Relaxed structures: Au5Ag

Biaxial strain was applied to Au5Ag in the (001) plane. Positive strain is tensile. Indices refer to the conventional cell of the ordered crystal (P2/m). On the cubic axes of the simpler crystal in which Ag and Au aren't told apart, (001) is of the type {111}. The atoms and the rest of the lattice relaxed, so that the only stress is the imposed one.

Au5Ag (P2/m), relaxed in PBE (VASP):
{"group": "P2/m", "cell": {"a": 5.063, "b": 2.959, "c": 7.172, "beta": 90.18}, "sites": [["Ag", "1b", 0, 0.5, 0], ["Au", "1d", 0.5, 0, 0], ["Au", "2m", 0.1661, 0, 0.6666], ["Au", "2n", 0.3337, 0.5, 0.3302]]}

Au5Ag (P2/m), -1.2% biaxial strain in the (001) plane, relaxed in PBE (VASP):
{"group": "P2/m", "cell": {"a": 5.002, "b": 2.924, "c": 7.288, "beta": 90.24}, "sites": [["Ag", "1b", 0, 0.5, 0], ["Au", "1d", 0.5, 0, 0], ["Au", "2m", 0.166, 0, 0.667], ["Au", "2n", 0.3338, 0.5, 0.3301]]}

Au5Ag (P2/m), +1.2% biaxial strain in the (001) plane, relaxed in PBE (VASP):
{"group": "P2/m", "cell": {"a": 5.124, "b": 2.995, "c": 7.072, "beta": 90.11}, "sites": [["Ag", "1b", 0, 0.5, 0], ["Au", "1d", 0.5, 0, 0], ["Au", "2m", 0.1665, 0, 0.6662], ["Au", "2n", 0.3335, 0.5, 0.3303]]}

Au5Ag (P2/m), +2.4% biaxial strain in the (001) plane, relaxed in PBE (VASP):
{"group": "P2/m", "cell": {"a": 5.185, "b": 3.03, "c": 6.967, "beta": 90.08}, "sites": [["Ag", "1b", 0, 0.5, 0], ["Au", "1d", 0.5, 0, 0], ["Au", "2m", 0.1669, 0, 0.3341], ["Au", "2n", 0.3334, 0.5, 0.6696]]}

Au5Ag (P2/m), +2.4% biaxial strain in the (001) plane, other dimensions held, relaxed in PBE (VASP):
{"group": "P2/m", "cell": {"a": 5.185, "b": 3.03, "c": 7.172, "beta": 90.19}, "sites": [["Ag", "1b", 0, 0.5, 0], ["Au", "1d", 0.5, 0, 0], ["Au", "2m", 0.1668, 0, 0.6654], ["Au", "2n", 0.3339, 0.5, 0.3297]]}
